Relaxed structures: Pt3Te4

In Pt3Te4, every Pt atom was replaced by Mn, Zr or Mo. Each began in the structure of Pt3Te4, and the atoms and the lattice relaxed within its symmetry.

Pt3Te4 (R-3m), relaxed in rev-vdW-DF2 (VASP):
{"group": "R-3m", "cell": {"a": 4.023, "c": 35.802}, "sites": [["Pt", "3b", 0, 0, 0.5], ["Pt", "6c", 0, 0, 0.3536], ["Te", "6c", 0, 0, 0.0547], ["Te", "6c", 0, 0, 0.2055]]}

Mn3Te4 (R-3m), held on the lattice of Pt3Te4, spin-polarized, relaxed in rev-vdW-DF2 (VASP):
{"group": "R-3m", "cell": {"a": 4.023, "c": 35.802}, "sites": [["Mn", "3b", 0, 0, 0.5], ["Mn", "6c", 0, 0, 0.3378], ["Te", "6c", 0, 0, 0.0452], ["Te", "6c", 0, 0, 0.2071]]}
